Relaxed structures: SrZn2P2

In SrZn2P2, every Zn atom was replaced by Cd or Sn. Each began in the structure of SrZn2P2, and the atoms and the lattice relaxed within its symmetry.

SrCd2P2 (P-3m1), held on the lattice of SrZn2P2, relaxed in PBEsol (VASP):
{"group": "P-3m1", "cell": {"a": 4.048, "c": 7.021}, "sites": [["Cd", "2d", "1/3", "2/3", 0.6306], ["P", "2d", "1/3", "2/3", 0.2452], ["Sr", "1a", 0, 0, 0]]}
